MgY2Ni (P4/mmm)

The starting structure is a calculated one from the Alexandria database (agm003270005).

Structure relaxed by r2SCAN in our DFT code. Relaxed separately: PBEsol (our DFT code), the machine-learned potential PET-OMat-S and the hybrid HSE06 (our DFT code).

Computing times, on virtual CPUs of a shared AMD EPYC server
Method | k-points | One run
r2SCAN (our DFT code) | 10×10×5 | 36 s on 1 CPU
r2SCAN (VASP) | 10×10×5 | not given
PBEsol (our DFT code) | 10×10×5 | 26 s on 1 CPU
r2SCAN+rVV10 (our DFT code) | 10×10×5 | 25 s on 1 CPU
HSE06 (our DFT code) | 10×10×5 | 48 s on 4 CPUs
PET-OMat-S | n/a | under 1 s on 1 CPU
One run is the wall time to compute the 4-atom cell from scratch, at fixed geometry with those k-points, plus any analysis of its bands, orbitals and charges, which differs between methods.

The properties listed below are for a state with no moment on Ni. HSE06 tends to make a metal's bands too wide and its moments too large, so a GGA is often nearer to measurement. The density of states is a broadened average over interpolated bands, and can be 20% or more from the value at the Fermi level itself. The k-mesh alone can make changes of about 3% in the density of states, so its trend here is hardly resolved.

data_MgY2Ni
_symmetry_space_group_name_H-M 'P4/mmm'
_symmetry_Int_Tables_number 123
_cell_length_a 3.452
_cell_length_b 3.452
_cell_length_c 7.891
_cell_angle_alpha 90
_cell_angle_beta 90
_cell_angle_gamma 90
loop_
_atom_site_label
_atom_site_fract_x
_atom_site_fract_y
_atom_site_fract_z
Mg1 0.5 0.5 0
Ni1 0.5 0.5 0.5
Y1 0 0 0.2973

At 0 K, PBEsol finds no imaginary vibration at the zone centre.

Formation energy (eV/atom): r2SCAN gives −0.229, PBEsol gives −0.228, PET-OMat-S gives −0.248, HSE06 gives −0.251
Bulk modulus (GPa): PBEsol gives 56, PET-OMat-S gives 50, HSE06 gives 53
Density of states within 0.4 eV of E_F (states/eV per atom): r2SCAN gives 0.70, PBEsol gives 0.79, HSE06 gives 0.57
Shear modulus (GPa): PBEsol gives 27, PET-OMat-S gives 25, HSE06 gives 25